Relaxed structures: Co9Cu5

The amount of Fe in Co9Cu5 was varied, by putting it in place of one Co atom (site 9 of 9) in cells of 42 and 14 atoms. In each cell the atoms and the lattice relaxed.

Fe substituting for Co (site 9 of 9) in Co9Cu5 (P3m1), 3.7% Fe, spin-polarized, relaxed in PBEsol:
{"group": "P31m", "cell": {"a": 4.273, "c": 28.509}, "sites": [["Co", "1a", 0, 0, 0.1106], ["Co", "1a", 0, 0, 0.2478], ["Co", "1a", 0, 0, 0.3943], ["Co", "1a", 0, 0, 0.6812], ["Co", "1a", 0, 0, 0.8184], ["Co", "2b", "1/3", "2/3", 0.111], ["Co", "2b", "1/3", "2/3", 0.2478], ["Co", "2b", "1/3", "2/3", 0.3943], ["Co", "2b", "1/3", "2/3", 0.6812], ["Co", "2b", "1/3", "2/3", 0.8181], ["Co", "2b", "1/3", "2/3", 0.9645], ["Co", "3c", 0, 0.6667, 0.4614], ["Co", "3c", 0, 0.6669, 0.7497], ["Co", "3c", 0, 0.6669, 0.1793], ["Cu", "1a", 0, 0, 0.5346], ["Cu", "2b", "1/3", "2/3", 0.5346], ["Cu", "3c", 0, 0.6651, 0.0377], ["Cu", "3c", 0, 0.6651, 0.8914], ["Cu", "3c", 0, 0.6667, 0.6082], ["Cu", "3c", 0, 0.6667, 0.3209], ["Fe", "1a", 0, 0, 0.9645]]}

Fe substituting for Co (site 9 of 9) in Co9Cu5 (P3m1), 11.1% Fe, spin-polarized, relaxed in PBEsol:
14
Lattice="-1.2342 2.1377 0 -1.2342 -2.1377 0 0 0 28.5632" pbc="T T T"
Cu -1.234 -0.713 1.095
Co -1.234 0.713 3.183
Co -1.234 -0.713 5.138
Co -1.234 0.713 7.09
Cu -1.234 -0.713 9.175
Co -1.234 0.713 11.267
Co -1.234 -0.713 13.177
Cu -1.234 0.713 15.267
Cu -1.234 -0.713 17.362
Co -1.234 0.713 19.443
Co -1.234 -0.713 21.397
Co -1.234 0.713 23.354
Cu -1.234 -0.713 25.442
Fe -1.234 0.713 27.551
